Relaxed structures: Be2SnGePAs3

Hydrostatic pressure was applied to Be2SnGePAs3. The atoms and the lattice relaxed at each pressure.

Be2SnGePAs3 (P1), at 0.5 GPa, relaxed in HSE06 (VASP):
8
Lattice="6.094 -2.7194 -0.0078 6.0903 2.7113 -0.0108 -2.4049 -0.0011 4.8664" pbc="T T T"
Sn 4.268 -0.075 0.632
As 8.39 -1.328 1.387
Be 0.568 -0.005 1.85
P 4.907 -1.597 2.516
Be 9.213 -0.008 3.002
As 7.388 1.238 3.403
Ge 5.509 -0.081 4.216
As 3.765 1.528 4.81

Be2SnGePAs3 (P1), at 0.5 GPa, relaxed in PBEsol (GPAW):
8
Lattice="6.0951 -2.7174 -0.004 6.0915 2.7095 -0.0068 -2.4023 -0.001 4.861" pbc="T T T"
Sn 4.268 -0.076 0.633
As 8.385 -1.328 1.406
Be 0.564 -0.004 1.85
P 4.91 -1.608 2.516
Be 9.221 -0.006 3.003
As 7.399 1.237 3.39
Ge 5.514 -0.081 4.219
As 3.769 1.54 4.809

Be2SnGePAs3 (P1), at 0.5 GPa, relaxed in r2SCAN (VASP):
8
Lattice="6.1117 -2.7279 -0.0071 6.108 2.7194 -0.01 -2.4113 -0.001 4.8811" pbc="T T T"
Sn 4.28 -0.075 0.633
As 8.415 -1.331 1.391
Be 0.568 -0.004 1.857
P 4.922 -1.599 2.525
Be 9.243 -0.007 3.011
As 7.409 1.24 3.416
Ge 5.526 -0.082 4.231
As 3.777 1.53 4.824

Be2SnGePAs3 (P1), at 1 GPa, relaxed in HSE06 (VASP):
8
Lattice="6.0812 -2.7137 -0.0078 6.0776 2.7055 -0.0108 -2.3999 -0.0011 4.8564" pbc="T T T"
Sn 4.259 -0.075 0.631
As 8.371 -1.325 1.385
Be 0.567 -0.005 1.846
P 4.896 -1.595 2.511
Be 9.193 -0.008 2.995
As 7.373 1.236 3.395
Ge 5.498 -0.081 4.207
As 3.757 1.526 4.8

Be2SnGePAs3 (P1), at 1 GPa, relaxed in PBEsol (GPAW):
8
Lattice="6.0819 -2.7116 -0.0041 6.0783 2.7036 -0.0069 -2.3971 -0.001 4.8507" pbc="T T T"
Sn 4.259 -0.076 0.632
As 8.366 -1.325 1.404
Be 0.563 -0.004 1.846
P 4.899 -1.606 2.511
Be 9.201 -0.006 2.997
As 7.383 1.234 3.381
Ge 5.502 -0.081 4.21
As 3.761 1.539 4.799

Be2SnGePAs3 (P1), at 1 GPa, relaxed in r2SCAN (VASP):
8
Lattice="6.0987 -2.722 -0.0072 6.0949 2.7136 -0.0101 -2.4062 -0.0009 4.8709" pbc="T T T"
Sn 4.271 -0.075 0.632
As 8.396 -1.328 1.389
Be 0.566 -0.004 1.853
P 4.911 -1.597 2.52
Be 9.223 -0.007 3.004
As 7.393 1.237 3.407
Ge 5.514 -0.082 4.222
As 3.769 1.529 4.814

Be2SnGePAs3 (P1), at 1.5 GPa, relaxed in HSE06 (VASP):
8
Lattice="6.0687 -2.7082 -0.0078 6.0651 2.7 -0.0107 -2.3949 -0.0011 4.8466" pbc="T T T"
Sn 4.25 -0.075 0.63
As 8.353 -1.322 1.384
Be 0.565 -0.005 1.842
P 4.887 -1.593 2.506
Be 9.174 -0.008 2.989
As 7.359 1.233 3.386
Ge 5.487 -0.081 4.199
As 3.749 1.525 4.79

Be2SnGePAs3 (P1), at 1.5 GPa, relaxed in PBEsol (GPAW):
8
Lattice="6.069 -2.7059 -0.0042 6.0654 2.6979 -0.007 -2.3921 -0.0009 4.8406" pbc="T T T"
Sn 4.25 -0.076 0.63
As 8.347 -1.322 1.403
Be 0.562 -0.004 1.842
P 4.889 -1.604 2.506
Be 9.181 -0.006 2.99
As 7.368 1.231 3.372
Ge 5.491 -0.081 4.201
As 3.753 1.538 4.788

Be2SnGePAs3 (P1), at 1.5 GPa, relaxed in r2SCAN (VASP):
8
Lattice="6.0859 -2.7164 -0.0072 6.0822 2.708 -0.0101 -2.4012 -0.0009 4.8609" pbc="T T T"
Sn 4.262 -0.075 0.631
As 8.377 -1.325 1.388
Be 0.565 -0.005 1.849
P 4.901 -1.595 2.515
Be 9.203 -0.007 2.998
As 7.378 1.235 3.398
Ge 5.502 -0.081 4.213
As 3.762 1.527 4.804
